Relaxed structures: Li2O

Biaxial strain was applied to Li2O in the (110) plane. Positive strain is tensile. The atoms and the rest of the lattice relaxed, so that the only stress is the imposed one.

Li2O (P42/mnm), relaxed in r2SCAN+D3(BJ)-ATM (our DFT code):
{"group": "P4_2/mnm", "cell": {"a": 4.247, "c": 3.049}, "sites": [["Li", "4f", 0.1878, 0.8122, 0.5], ["O", "2a", 0, 0, 0]]}

Li2O (P42/mnm), -1.2% biaxial strain in the (110) plane, relaxed in r2SCAN (our DFT code):
{"group": "Cmmm", "cell": {"a": 5.977, "b": 6.068, "c": 3.024}, "sites": [["Li", "4h", 0.1882, 0, 0.5], ["Li", "4i", 0, 0.312, 0], ["O", "2a", 0, 0, 0], ["O", "2c", 0, 0.5, 0.5]]}

Li2O (P42/mnm), -1.2% biaxial strain in the (110) plane, relaxed in PBEsol (VASP):
{"group": "Cmmm", "cell": {"a": 5.992, "b": 6.084, "c": 3.028}, "sites": [["Li", "4h", 0.1887, 0, 0.5], ["Li", "4i", 0, 0.3114, 0], ["O", "2a", 0, 0, 0], ["O", "2c", 0, 0.5, 0.5]]}

Li2O (P42/mnm), -1.2% biaxial strain in the (110) plane, relaxed in r2SCAN+D3(BJ)-ATM (our DFT code):
{"group": "Cmmm", "cell": {"a": 5.934, "b": 6.024, "c": 3.013}, "sites": [["Li", "4h", 0.1882, 0, 0.5], ["Li", "4i", 0, 0.312, 0], ["O", "2a", 0, 0, 0], ["O", "2c", 0, 0.5, 0.5]]}

Li2O (P42/mnm), -2.4% biaxial strain in the (110) plane, relaxed in r2SCAN (our DFT code):
{"group": "Cmmm", "cell": {"a": 5.904, "b": 6.087, "c": 2.987}, "sites": [["Li", "4h", 0.1885, 0, 0.5], ["Li", "4i", 0, 0.3118, 0], ["O", "2a", 0, 0, 0], ["O", "2c", 0, 0.5, 0.5]]}

Li2O (P42/mnm), -2.4% biaxial strain in the (110) plane, relaxed in PBEsol (VASP):
{"group": "Cmmm", "cell": {"a": 5.919, "b": 6.104, "c": 2.991}, "sites": [["Li", "4h", 0.189, 0, 0.5], ["Li", "4i", 0, 0.3112, 0], ["O", "2a", 0, 0, 0], ["O", "2c", 0, 0.5, 0.5]]}

Li2O (P42/mnm), -2.4% biaxial strain in the (110) plane, relaxed in r2SCAN+D3(BJ)-ATM (our DFT code):
{"group": "Cmmm", "cell": {"a": 5.861, "b": 6.043, "c": 2.976}, "sites": [["Li", "4h", 0.1885, 0, 0.5], ["Li", "4i", 0, 0.3117, 0], ["O", "2a", 0, 0, 0], ["O", "2c", 0, 0.5, 0.5]]}

Li2O (P42/mnm), -3.6% biaxial strain in the (110) plane, relaxed in r2SCAN (our DFT code):
{"group": "Cmmm", "cell": {"a": 5.832, "b": 6.107, "c": 2.95}, "sites": [["Li", "4h", 0.1888, 0, 0.5], ["Li", "4i", 0, 0.3115, 0], ["O", "2a", 0, 0, 0], ["O", "2c", 0, 0.5, 0.5]]}

Li2O (P42/mnm), -3.6% biaxial strain in the (110) plane, relaxed in PBEsol (VASP):
{"group": "Cmmm", "cell": {"a": 5.846, "b": 6.126, "c": 2.955}, "sites": [["Li", "4h", 0.1893, 0, 0.5], ["Li", "4i", 0, 0.3109, 0], ["O", "2a", 0, 0, 0], ["O", "2c", 0, 0.5, 0.5]]}

Li2O (P42/mnm), -3.6% biaxial strain in the (110) plane, relaxed in r2SCAN+D3(BJ)-ATM (our DFT code):
{"group": "Cmmm", "cell": {"a": 5.789, "b": 6.062, "c": 2.939}, "sites": [["Li", "4h", 0.1888, 0, 0.5], ["Li", "4i", 0, 0.3114, 0], ["O", "2a", 0, 0, 0], ["O", "2c", 0, 0.5, 0.5]]}

Li2O (P42/mnm), -3.6% biaxial strain in the (110) plane, other dimensions held, relaxed in r2SCAN (our DFT code):
{"group": "Cmmm", "cell": {"a": 5.832, "b": 6.049, "c": 2.95}, "sites": [["Li", "4h", 0.1888, 0, 0.5], ["Li", "4i", 0, 0.3114, 0], ["O", "2a", 0, 0, 0], ["O", "2c", 0, 0.5, 0.5]]}

Li2O (P42/mnm), -3.6% biaxial strain in the (110) plane, other dimensions held, relaxed in PBEsol (VASP):
{"group": "Cmmm", "cell": {"a": 5.846, "b": 6.065, "c": 2.955}, "sites": [["Li", "4h", 0.1893, 0, 0.5], ["Li", "4i", 0, 0.3108, 0], ["O", "2a", 0, 0, 0], ["O", "2c", 0, 0.5, 0.5]]}

Li2O (P42/mnm), -3.6% biaxial strain in the (110) plane, other dimensions held, relaxed in r2SCAN+D3(BJ)-ATM (our DFT code):
{"group": "Cmmm", "cell": {"a": 5.789, "b": 6.006, "c": 2.939}, "sites": [["Li", "4h", 0.1887, 0, 0.5], ["Li", "4i", 0, 0.3113, 0], ["O", "2a", 0, 0, 0], ["O", "2c", 0, 0.5, 0.5]]}
